Relaxed structures: HfSi

The crystal structure of HfSi was changed from Pnma to rocksalt or CsCl type. The composition was held, and the atoms and the lattice relaxed within each structure's symmetry.

HfSi (Fm-3m), relaxed in PBEsol (GPAW):
{"group": "Fm-3m", "cell": {"a": 5.308}, "sites": [["Hf", "4a", 0, 0, 0], ["Si", "4b", 0, 0, 0.5]]}

HfSi (Pm-3m), unstable to distortion according to a learned potential, relaxed in PBEsol (GPAW):
{"group": "Pm-3m", "cell": {"a": 3.257}, "sites": [["Hf", "1a", 0, 0, 0], ["Si", "1b", 0.5, 0.5, 0.5]]}
